Crystal record: Sr2EuAl (P4mm)

Sr2EuAl was derived from Sr2CaAl (P4mm) by replacing Ca by Eu.

How was it computed?
Structure relaxed by PBEsol in our DFT code. Relaxed separately: the hybrid HSE06 (our DFT code) and the machine-learned potential SevenNet-0.

Computing times, on virtual CPUs of a shared AMD EPYC server
Method | k-points | One run
PBEsol (our DFT code) | 9×9×4 | 69 s on 1 CPU
r2SCAN+SOC (VASP) | 9×9×4 | not given
r2SCAN (VASP) | 9×9×4 | not given
HISS (our DFT code) | 7×7×3 | 3 min on 4 CPUs
HSE06 (our DFT code) | 7×7×3 | 2.1 min on 4 CPUs
SevenNet-0 | n/a | under 1 s on 1 CPU
One run is the wall time to compute the 4-atom cell from scratch, at fixed geometry with those k-points, plus any analysis of its bands, orbitals and charges, which differs between methods.

PBEsol: Without U the 4f levels lie too near the Fermi level. HSE06: An open 4f shell can settle in one of several states, which need not be the lowest. HSE06 tends to make a metal's bands too wide and its moments too large, so a GGA is often nearer to measurement. Bulk Sr2EuAl was computed with parallel spins. At its relaxed geometry under PBEsol, the lower of two antiparallel starts ends within 15 meV per magnetic atom, so the true order is left open.

Where are the atoms?
Tetragonal, P4mm (No. 99), with a = 3.913 Å, c = 9.730 Å
Al 1b (1/2, 1/2, 0.799)
Eu 1a (0, 0, 0.633)
Sr 1a (0, 0, 0.000), 1b (1/2, 1/2, 0.336)

What is known of its stability?
At 0 K, PBEsol finds no imaginary vibration at the zone centre, though SevenNet-0 finds it unstable, with imaginary vibration in a supercell of 64 atoms (down to 46i cm⁻¹).

What does the calculation predict?
Property | Method and value
Formation energy (eV/atom) | PBEsol gives −0.085, HSE06 gives −0.074, SevenNet-0 gives −0.049
Spin moment per atom (μB) | PBEsol gives 1.82, HSE06 gives 1.79
Volume per atom (Å³) | PBEsol gives 37.25, HSE06 gives 41.95, SevenNet-0 gives 40.62
Bulk modulus (GPa) | PBEsol gives 19, HSE06 gives 18, SevenNet-0 gives 17

It has no band gap in PBEsol. It has none in HISS or HSE06 either. r2SCAN-L in the program VASP has no result, as it failed a test of convergence.